Relaxed structures: BaMg2Ga6

In BaMg2Ga6, one Ga atom in 24 (3-fold site) was replaced by Zn or In. All runs used one cell of 36 atoms, in which the atoms and the lattice relaxed.

Zn substituting for Ga (3-fold site) in BaMg2Ga6 (Immm), 1 in 24, relaxed in r2SCAN:
{"group": "Fmm2", "cell": {"a": 8.652, "b": 23.928, "c": 15.294}, "sites": [["Ba", "8c", 0, 0.2489, 0.2502], ["Ba", "8d", 0.249, 0, 0.9998], ["Ga", "4a", 0, 0, 0.1691], ["Ga", "4a", 0, 0, 0.332], ["Ga", "4a", 0, 0, 0.6694], ["Ga", "8b", 0.25, 0.25, 0.0817], ["Ga", "8b", 0.25, 0.25, 0.4185], ["Ga", "8c", 0, 0.0958, 0.8942], ["Ga", "8c", 0, 0.0968, 0.6025], ["Ga", "8c", 0, 0.0975, 0.1057], ["Ga", "8c", 0, 0.0977, 0.3955], ["Ga", "16e", 0.2485, 0.1525, 0.6454], ["Ga", "16e", 0.2487, 0.1525, 0.8554], ["Mg", "8c", 0, 0.1872, 0.9984], ["Mg", "8c", 0, 0.1885, 0.5001], ["Mg", "16e", 0.2472, 0.0621, 0.7506], ["Zn", "4a", 0, 0, 0.8311]]}

Zn substituting for Ga (3-fold site) in BaMg2Ga6 (Immm), 1 in 24, relaxed in PBEsol:
{"group": "Fmm2", "cell": {"a": 8.593, "b": 24.113, "c": 14.921}, "sites": [["Ba", "8c", 0, 0.2487, 0.7499], ["Ba", "8d", 0.2489, 0, 0], ["Ga", "4a", 0, 0, 0.3322], ["Ga", "4a", 0, 0, 0.6662], ["Ga", "4a", 0, 0, 0.8324], ["Ga", "8b", 0.25, 0.25, 0.0834], ["Ga", "8b", 0.25, 0.25, 0.4167], ["Ga", "8c", 0, 0.0953, 0.1027], ["Ga", "8c", 0, 0.0965, 0.4006], ["Ga", "8c", 0, 0.0971, 0.8972], ["Ga", "8c", 0, 0.0974, 0.6016], ["Ga", "16e", 0.2481, 0.1529, 0.3512], ["Ga", "16e", 0.2483, 0.153, 0.1481], ["Mg", "8c", 0, 0.1882, 0.0018], ["Mg", "8c", 0, 0.1896, 0.4999], ["Mg", "16e", 0.2473, 0.0608, 0.2491], ["Zn", "4a", 0, 0, 0.1674]]}

In substituting for Ga (3-fold site) in BaMg2Ga6 (Immm), 1 in 24, relaxed in r2SCAN:
{"group": "Fmm2", "cell": {"a": 8.692, "b": 24.029, "c": 15.433}, "sites": [["Ba", "8c", 0, 0.2496, 0.2512], ["Ba", "8d", 0.2443, 0, 0.5011], ["Ga", "4a", 0, 0, 0.1653], ["Ga", "4a", 0, 0, 0.3292], ["Ga", "4a", 0, 0, 0.6654], ["Ga", "8b", 0.25, 0.25, 0.0818], ["Ga", "8b", 0.25, 0.25, 0.4189], ["Ga", "8c", 0, 0.0976, 0.101], ["Ga", "8c", 0, 0.0976, 0.3915], ["Ga", "8c", 0, 0.098, 0.6068], ["Ga", "8c", 0, 0.1012, 0.9032], ["Ga", "16e", 0.2493, 0.1525, 0.8557], ["Ga", "16e", 0.2499, 0.1531, 0.6447], ["In", "4a", 0, 0, 0.835], ["Mg", "8c", 0, 0.1866, 0.4989], ["Mg", "8c", 0, 0.1911, 0.0039], ["Mg", "16e", 0.2426, 0.0628, 0.2468]]}

In substituting for Ga (3-fold site) in BaMg2Ga6 (Immm), 1 in 24, relaxed in PBEsol:
{"group": "Fmm2", "cell": {"a": 8.626, "b": 24.196, "c": 15.086}, "sites": [["Ba", "8c", 0, 0.2493, 0.749], ["Ba", "8d", 0.2455, 0, 0.4987], ["Ga", "4a", 0, 0, 0.3369], ["Ga", "4a", 0, 0, 0.6681], ["Ga", "4a", 0, 0, 0.8355], ["Ga", "8b", 0.25, 0.25, 0.0829], ["Ga", "8b", 0.25, 0.25, 0.4166], ["Ga", "8c", 0, 0.0971, 0.6038], ["Ga", "8c", 0, 0.0974, 0.9003], ["Ga", "8c", 0, 0.0975, 0.3979], ["Ga", "8c", 0, 0.1009, 0.0956], ["Ga", "16e", 0.249, 0.1534, 0.3518], ["Ga", "16e", 0.2493, 0.1529, 0.1477], ["In", "4a", 0, 0, 0.1642], ["Mg", "8c", 0, 0.1883, 0.5011], ["Mg", "8c", 0, 0.1914, 0.9964], ["Mg", "16e", 0.2427, 0.0617, 0.7531]]}
